Relaxed structures: RhPO5

One point defect at a time was put into RhPO5: O vacancy (site 2 of 3); P interstitial. The perfect cell has 28 atoms. Its lattice was held, and the atoms relaxed.

A neutral O vacancy (site 2 of 3) in RhPO5 (C2/c), 28-atom cell, spin-polarized, relaxed in r2SCAN:
27
Lattice="6.5003 0 -0.0354 -0.2889 -4.0349 -6.2808 -0.2889 4.0349 -6.2808" pbc="T T T"
O 5.309 0.477 -10.958
O 2.637 0.165 -10.394
Rh 4.362 -0.064 -9.474
O 4.539 1.756 -8.76
O 6.101 -0.288 -8.503
O 3.377 -0.788 -8.052
P 3.641 2.596 -7.829
O 2.544 1.716 -7.222
P -0.321 -0.727 -7.02
O 5.606 -2.116 -6.906
O 4.447 3.262 -6.722
O 1.029 -0.498 -6.426
Rh 2.982 -0.032 -6.355
Rh 6.207 -3.973 -6.338
O 5.092 0.345 -6.17
O 1.498 -3.218 -5.994
O 0.224 2.283 -5.586
O 3.395 -1.731 -5.378
P 5.716 1.365 -4.923
P 2.32 -2.673 -4.838
O 2.483 0.677 -4.648
O 4.603 2.064 -4.186
O -0.153 0.298 -4.034
O 1.372 -1.912 -3.838
Rh 1.622 -0.089 -3.254
O 3.312 -0.273 -2.341
O 0.682 -0.347 -1.671

A neutral O vacancy (site 2 of 3) in RhPO5 (C2/c), 28-atom cell, spin-polarized, relaxed in PBEsol:
27
Lattice="6.4606 0 -0.0301 -0.2921 -4.0589 -6.2559 -0.2921 4.0589 -6.2559" pbc="T T T"
O 5.276 0.504 -10.918
O 2.614 0.173 -10.346
Rh 4.325 -0.069 -9.429
O 4.513 1.757 -8.742
O 6.063 -0.303 -8.482
O 3.374 -0.799 -8.003
P 3.614 2.586 -7.792
O 2.513 1.701 -7.181
P -0.327 -0.742 -6.994
O 5.555 -2.135 -6.87
O 4.42 3.262 -6.676
O 1.029 -0.514 -6.392
Rh 6.161 -3.991 -6.305
Rh 2.968 -0.033 -6.324
O 5.041 0.363 -6.148
O 1.482 -3.232 -5.986
O 0.231 2.323 -5.572
O 3.384 -1.738 -5.367
P 5.674 1.401 -4.902
P 2.304 -2.678 -4.821
O 2.481 0.64 -4.616
O 4.561 2.098 -4.145
O -0.154 0.317 -4.025
O 1.337 -1.925 -3.824
Rh 1.599 -0.104 -3.238
O 3.279 -0.294 -2.318
O 0.66 -0.302 -1.666

A neutral P interstitial in RhPO5 (C2/c), 28-atom cell, spin-polarized, relaxed in r2SCAN:
29
Lattice="6.5003 0 -0.0354 -0.2889 -4.0349 -6.2808 -0.2889 4.0349 -6.2808" pbc="T T T"
O 5.072 0.981 -10.986
O 2.453 0.557 -9.889
Rh 4.324 -0.008 -9.564
O -0.272 -0.441 -9.012
O 1.515 -2.152 -8.341
O 3.691 -1.071 -8.137
P 0.373 -1.262 -7.932
O 4.296 1.368 -7.914
P 3.521 2.707 -7.748
O 5.899 -1.94 -7
O 1.054 -0.034 -7
O 2.185 2.228 -6.931
Rh 3.675 -0.358 -6.532
Rh 6.082 -3.791 -6.326
P 1.426 1.181 -6.123
O 1.383 -3.518 -5.65
O 0.119 1.943 -5.648
O 3.258 -1.928 -5.471
O 5.049 0.04 -5.229
O 2.243 0.743 -4.941
P 2.107 -2.57 -4.678
P 5.495 1.329 -4.598
O 4.482 2.432 -4.499
O 1.087 -1.592 -4.079
O 6.211 0.992 -3.333
Rh 1.459 0.081 -3.026
O 3.27 -0.752 -2.75
O 0.567 -0.602 -1.558
O 4.488 -0.322 -0.607

A neutral P interstitial in RhPO5 (C2/c), 28-atom cell, spin-polarized, relaxed in PBEsol:
29
Lattice="6.4606 0 -0.0301 -0.2921 -4.0589 -6.2559 -0.2921 4.0589 -6.2559" pbc="T T T"
O 5.038 0.95 -10.963
O 2.448 0.596 -9.852
Rh 4.299 -0.008 -9.532
O -0.271 -0.469 -9.014
O 1.519 -2.19 -8.31
O 3.662 -1.036 -8.109
P 0.355 -1.301 -7.917
O 4.278 1.361 -7.885
P 3.496 2.711 -7.719
O 5.827 -1.966 -6.972
O 1.01 -0.061 -6.97
O 2.157 2.248 -6.897
Rh 3.628 -0.295 -6.505
Rh 6.042 -3.81 -6.3
P 1.447 1.143 -6.096
O 1.356 -3.543 -5.596
O 0.133 1.93 -5.621
O 3.213 -1.907 -5.508
O 4.99 0.045 -5.183
O 2.244 0.744 -4.87
P 2.096 -2.547 -4.664
P 5.469 1.342 -4.57
O 4.449 2.456 -4.467
O 1.059 -1.578 -4.05
O 6.17 0.989 -3.285
Rh 1.449 0.083 -3.009
O 3.248 -0.768 -2.753
O 0.569 -0.576 -1.521
O 4.468 -0.336 -0.596
